Relaxed structures: NdSeF

Superlattices of NdSeF and NdSF were built with (100) interfaces. Each has n planes of Se and then n of S, and n was varied. Each stands free: its atoms and lattice relaxed, so the two kinds of layer share one in-plane lattice. The two pure crystals are given unstrained, in the same structure.

NdSeF (P4/nmm), spin-polarized, relaxed in PBEsol (VASP):
{"group": "P4/nmm", "origin": 2, "cell": {"a": 3.993, "c": 7.027}, "sites": [["F", "2a", 0.25, 0.75, 0], ["Nd", "2c", 0.25, 0.25, 0.7831], ["Se", "2c", 0.25, 0.25, 0.355]]}

NdSeF (P4/nmm), spin-polarized, relaxed in r2SCAN (VASP):
{"group": "P4/nmm", "origin": 2, "cell": {"a": 4.05, "c": 7.068}, "sites": [["F", "2a", 0.25, 0.75, 0], ["Nd", "2c", 0.25, 0.25, 0.7824], ["Se", "2c", 0.25, 0.25, 0.3513]]}

NdSF (P4/nmm), spin-polarized, relaxed in PBEsol (VASP):
{"group": "P4/nmm", "origin": 2, "cell": {"a": 3.891, "c": 6.799}, "sites": [["F", "2a", 0.25, 0.75, 0], ["Nd", "2c", 0.25, 0.25, 0.7698], ["S", "2c", 0.25, 0.25, 0.3529]]}

NdSF (P4/nmm), spin-polarized, relaxed in r2SCAN (VASP):
{"group": "P4/nmm", "origin": 2, "cell": {"a": 3.944, "c": 6.858}, "sites": [["F", "2a", 0.25, 0.75, 0], ["Nd", "2c", 0.25, 0.25, 0.7703], ["S", "2c", 0.25, 0.25, 0.3508]]}
